Relaxed structures: MgZn4Se2Te3

A uniaxial stress strained MgZn4Se2Te3 along [11-20]. Positive strain is tensile. Indices refer to the conventional cell of the ordered crystal (R3m). The atoms and the rest of the lattice relaxed, so that the only stress is the imposed one.

MgZn4Se2Te3 (R3m), -2% uniaxial strain along [11-20], relaxed in r2SCAN (VASP):
{"group": "Cm", "cell": {"a": 7.391, "b": 4.151, "c": 17.692, "beta": 98.61}, "sites": [["Mg", "2a", 0.0025, 0, 0.0024], ["Se", "2a", 0.1472, 0, 0.4432], ["Se", "2a", 0.2514, 0.5, 0.2616], ["Te", "2a", 0.0462, 0.5, 0.6374], ["Te", "2a", 0.3555, 0, 0.0694], ["Te", "2a", 0.4464, 0.5, 0.8429], ["Zn", "2a", 0.0969, 0.5, 0.7876], ["Zn", "2a", 0.1975, 0, 0.5832], ["Zn", "2a", 0.3015, 0.5, 0.402], ["Zn", "2a", 0.405, 0, 0.2203]]}

MgZn4Se2Te3 (R3m), -2% uniaxial strain along [11-20], relaxed in PBEsol (VASP):
{"group": "Cm", "cell": {"a": 7.341, "b": 4.123, "c": 17.633, "beta": 98.54}, "sites": [["Mg", "2a", 0.0033, 0, 0.0018], ["Se", "2a", 0.1463, 0, 0.4432], ["Se", "2a", 0.2531, 0.5, 0.2619], ["Te", "2a", 0.0442, 0.5, 0.6373], ["Te", "2a", 0.3568, 0, 0.0707], ["Te", "2a", 0.4458, 0.5, 0.8421], ["Zn", "2a", 0.0965, 0.5, 0.7869], ["Zn", "2a", 0.1954, 0, 0.583], ["Zn", "2a", 0.3009, 0.5, 0.4022], ["Zn", "2a", 0.4077, 0, 0.221]]}

MgZn4Se2Te3 (R3m), -1% uniaxial strain along [11-20], relaxed in r2SCAN (VASP):
{"group": "Cm", "cell": {"a": 7.363, "b": 4.194, "c": 17.648, "beta": 98.32}, "sites": [["Mg", "2a", 0.0028, 0, 0.0026], ["Se", "2a", 0.1476, 0, 0.443], ["Se", "2a", 0.2526, 0.5, 0.2614], ["Te", "2a", 0.0452, 0.5, 0.6373], ["Te", "2a", 0.357, 0, 0.0692], ["Te", "2a", 0.4467, 0.5, 0.8428], ["Zn", "2a", 0.096, 0.5, 0.7878], ["Zn", "2a", 0.195, 0, 0.5834], ["Zn", "2a", 0.3014, 0.5, 0.4021], ["Zn", "2a", 0.4057, 0, 0.2204]]}

MgZn4Se2Te3 (R3m), -1% uniaxial strain along [11-20], relaxed in PBEsol (VASP):
{"group": "Cm", "cell": {"a": 7.313, "b": 4.165, "c": 17.585, "beta": 98.25}, "sites": [["Mg", "2a", 0.0022, 0, 0.002], ["Se", "2a", 0.147, 0, 0.443], ["Se", "2a", 0.2535, 0.5, 0.2617], ["Te", "2a", 0.0449, 0.5, 0.6371], ["Te", "2a", 0.3569, 0, 0.0704], ["Te", "2a", 0.4465, 0.5, 0.842], ["Zn", "2a", 0.0961, 0.5, 0.7871], ["Zn", "2a", 0.1949, 0, 0.5832], ["Zn", "2a", 0.3009, 0.5, 0.4024], ["Zn", "2a", 0.4073, 0, 0.2211]]}

MgZn4Se2Te3 (R3m), +1% uniaxial strain along [11-20], relaxed in r2SCAN (VASP):
{"group": "Cm", "cell": {"a": 7.308, "b": 4.278, "c": 17.556, "beta": 97.71}, "sites": [["Mg", "2a", 0.4998, 0.5, 0.003], ["Se", "2a", 0.1482, 0, 0.4428], ["Se", "2a", 0.2523, 0.5, 0.2611], ["Te", "2a", 0.0472, 0.5, 0.637], ["Te", "2a", 0.3565, 0, 0.0688], ["Te", "2a", 0.4493, 0.5, 0.8426], ["Zn", "2a", 0.0967, 0.5, 0.7882], ["Zn", "2a", 0.1949, 0, 0.5838], ["Zn", "2a", 0.3007, 0.5, 0.4023], ["Zn", "2a", 0.4044, 0, 0.2206]]}

MgZn4Se2Te3 (R3m), +1% uniaxial strain along [11-20], relaxed in PBEsol (VASP):
{"group": "Cm", "cell": {"a": 7.258, "b": 4.249, "c": 17.488, "beta": 97.65}, "sites": [["Mg", "2a", 0.4995, 0.5, 0.0024], ["Se", "2a", 0.1482, 0, 0.4428], ["Se", "2a", 0.2543, 0.5, 0.2614], ["Te", "2a", 0.0462, 0.5, 0.6368], ["Te", "2a", 0.3568, 0, 0.07], ["Te", "2a", 0.448, 0.5, 0.8416], ["Zn", "2a", 0.0954, 0.5, 0.7875], ["Zn", "2a", 0.1939, 0, 0.5836], ["Zn", "2a", 0.3008, 0.5, 0.4026], ["Zn", "2a", 0.4069, 0, 0.2213]]}

MgZn4Se2Te3 (R3m), +2% uniaxial strain along [11-20], relaxed in r2SCAN (VASP):
{"group": "Cm", "cell": {"a": 7.281, "b": 4.321, "c": 17.508, "beta": 97.38}, "sites": [["Mg", "2a", 0.4984, 0.5, 0.0032], ["Se", "2a", 0.1488, 0, 0.4426], ["Se", "2a", 0.2529, 0.5, 0.2609], ["Te", "2a", 0.0475, 0.5, 0.6368], ["Te", "2a", 0.3563, 0, 0.0686], ["Te", "2a", 0.4499, 0.5, 0.8425], ["Zn", "2a", 0.0964, 0.5, 0.7885], ["Zn", "2a", 0.1941, 0, 0.5839], ["Zn", "2a", 0.3009, 0.5, 0.4023], ["Zn", "2a", 0.4048, 0, 0.2207]]}

MgZn4Se2Te3 (R3m), +2% uniaxial strain along [11-20], relaxed in PBEsol (VASP):
{"group": "Cm", "cell": {"a": 7.23, "b": 4.291, "c": 17.438, "beta": 97.32}, "sites": [["Mg", "2a", 0.0019, 0, 0.9974], ["Se", "2a", 0.2453, 0, 0.7387], ["Se", "2a", 0.3512, 0.5, 0.5573], ["Te", "2a", 0.0514, 0, 0.1585], ["Te", "2a", 0.1433, 0.5, 0.9303], ["Te", "2a", 0.4531, 0, 0.3634], ["Zn", "2a", 0.0931, 0.5, 0.7786], ["Zn", "2a", 0.1992, 0, 0.5972], ["Zn", "2a", 0.3065, 0.5, 0.4162], ["Zn", "2a", 0.405, 0, 0.2123]]}

MgZn4Se2Te3 (R3m), +2% uniaxial strain along [11-20], other dimensions held, relaxed in r2SCAN (VASP):
{"group": "Cm", "cell": {"a": 7.337, "b": 4.321, "c": 17.605, "beta": 97.99}, "sites": [["Mg", "2a", 0.0018, 0, 0.9968], ["Se", "2a", 0.2472, 0, 0.7391], ["Se", "2a", 0.351, 0.5, 0.5572], ["Te", "2a", 0.05, 0, 0.1575], ["Te", "2a", 0.1439, 0.5, 0.9316], ["Te", "2a", 0.4526, 0, 0.363], ["Zn", "2a", 0.0953, 0.5, 0.7797], ["Zn", "2a", 0.1987, 0, 0.5978], ["Zn", "2a", 0.3059, 0.5, 0.4159], ["Zn", "2a", 0.4036, 0, 0.2114]]}

MgZn4Se2Te3 (R3m), +2% uniaxial strain along [11-20], other dimensions held, relaxed in PBEsol (VASP):
{"group": "Cm", "cell": {"a": 7.286, "b": 4.291, "c": 17.537, "beta": 97.96}, "sites": [["Mg", "2a", 0.0024, 0, 0.9974], ["Se", "2a", 0.2463, 0, 0.7386], ["Se", "2a", 0.3515, 0.5, 0.5572], ["Te", "2a", 0.0499, 0, 0.1586], ["Te", "2a", 0.1437, 0.5, 0.9304], ["Te", "2a", 0.4528, 0, 0.3634], ["Zn", "2a", 0.0941, 0.5, 0.7788], ["Zn", "2a", 0.1995, 0, 0.5973], ["Zn", "2a", 0.3062, 0.5, 0.4161], ["Zn", "2a", 0.4035, 0, 0.2123]]}
